Computed properties of ZnHg2O3 (Cc)

ZnHg2O3 was derived from MgCd2O3 (Cc) by replacing Mg by Zn, then replacing Cd by Hg.

How was it computed?
Our DFT code relaxed the cell in PBEsol, with our DFT code's soft PAW datasets, plane waves to 420 eV, Gaussian smearing of 0.02 eV. That geometry also served for the hybrid HSE06 (VASP). A copy was also relaxed with the machine-learned potential MACE-MPA-0+D3(BJ).

Computing times, on virtual CPUs of a shared Intel Xeon server
Method | k-points | One run
PBEsol (our DFT code) | 5×5×5 | 1.7 min on 1 CPU
TM (VASP) | 5×5×5 | not given
ωB97X (VASP) | 3×3×3 | not given
HSE06 (VASP) | 3×3×3 | not given
MACE-MPA-0+D3(BJ) | n/a | under 1 s on 1 CPU
One run is the wall time to compute the 12-atom cell from scratch, at fixed geometry with those k-points, plus any analysis of its bands, orbitals and charges, which differs between methods.

Spin-orbit coupling is left out of the properties listed below, though the crystal holds Hg.

Where are the atoms?
Monoclinic, Cc (No. 9), with a = 5.792 Å, b = 11.152 Å, c = 5.769 Å, β = 105.0°
O 4a (0.403, 0.4374, 0.138), 4a (0.402, 0.7272, 0.098), 4a (0.362, 0.0844, 0.091)
Zn 4a (0.006, 0.0769, 0.990)
Hg 4a (0.481, 0.2614, 0.021), 4a (0.471, 0.0912, 0.536)

What is known of its stability?
At 0 K, PBEsol finds no imaginary vibration at the zone centre.

What does the calculation predict?
Property | Method and value
Band gap (eV) | PBEsol gives 0.35, HSE06 gives 1.01
Formation energy (eV/atom) | PBEsol gives −0.629, MACE-MPA-0+D3(BJ) gives −0.744
Volume per atom (Å³) | PBEsol gives 15.00, MACE-MPA-0+D3(BJ) gives 15.74
Bulk modulus (GPa) | PBEsol gives 96, MACE-MPA-0+D3(BJ) gives 90

In PBEsol the gap is indirect; the valence edge is mainly O p; the conduction edge is mainly O p. In VASP, PBEsol gives a band gap of 0.24 eV. ωB97X typically makes a semiconductor's gap 4.2 eV too wide. The hybrid ωB97X in the program VASP disagrees on the band gap, giving 5.33 eV. Local-orbital LDA in the program SIESTA has no result, as it relaxes the crystal to another structure. r2SCAN in our DFT code has no result, as its relaxation didn't settle in 14 steps.